Relaxed structures: ScS

Films of ScS with (110) faces were cut to different thicknesses. Each has the bulk's composition, and bare surfaces. The in-plane lattice was held at the bulk's, and all atoms relaxed.

The (110) surface of ScS (Fm-3m), 3.6 Å film, relaxed in r2SCAN (VASP):
4
Lattice="5.2175 0 0 0 3.6893 0 0 0 14.8217" pbc="T T F"
S 2.609 1.845 6.302
Sc 0 1.845 6.904
Sc 2.609 0 7.917
S 0 0 8.52

The (110) surface of ScS (Fm-3m), 5.5 Å film, relaxed in r2SCAN (VASP):
6
Lattice="5.2175 0 0 0 3.6893 0 0 0 16.6434" pbc="T T F"
S 2.609 1.845 6.423
Sc 0 1.845 6.715
S 0 0 8.322
Sc 2.609 0 8.322
Sc 0 1.845 9.928
S 2.609 1.845 10.221

The (110) surface of ScS (Fm-3m), 5.5 Å film, relaxed in PBEsol (VASP):
6
Lattice="5.1526 0 0 0 3.6434 0 0 0 16.6434" pbc="T T F"
S 2.576 1.822 6.43
Sc 0 1.822 6.723
S 0 0 8.322
Sc 2.576 0 8.322
Sc 0 1.822 9.92
S 2.576 1.822 10.213

The (110) surface of ScS (Fm-3m), 7.3 Å film, relaxed in r2SCAN (VASP):
8
Lattice="5.2175 0 0 0 3.6893 0 0 0 18.4652" pbc="T T F"
S 2.609 1.845 6.384
Sc 0 1.845 6.733
Sc 2.609 0 8.256
S 0 0 8.368
S 2.609 1.845 10.097
Sc 0 1.845 10.209
Sc 2.609 0 11.732
S 0 0 12.081

The (110) surface of ScS (Fm-3m), 9.1 Å film, relaxed in r2SCAN (VASP):
10
Lattice="5.2175 0 0 0 3.6893 0 0 0 20.2869" pbc="T T F"
S 2.609 1.845 6.373
Sc 0 1.845 6.721
Sc 2.609 0 8.179
S 0 0 8.335
Sc 0 1.845 10.143
S 2.609 1.845 10.143
S 0 0 11.952
Sc 2.609 0 12.108
Sc 0 1.845 13.566
S 2.609 1.845 13.914

The (110) surface of ScS (Fm-3m), 9.1 Å film, relaxed in PBEsol (VASP):
10
Lattice="5.1526 0 0 0 3.6434 0 0 0 20.2869" pbc="T T F"
S 2.576 1.822 6.406
Sc 0 1.822 6.759
Sc 2.576 0 8.225
S 0 0 8.361
Sc 0 1.822 10.143
S 2.576 1.822 10.143
S 0 0 11.926
Sc 2.576 0 12.062
Sc 0 1.822 13.528
S 2.576 1.822 13.881
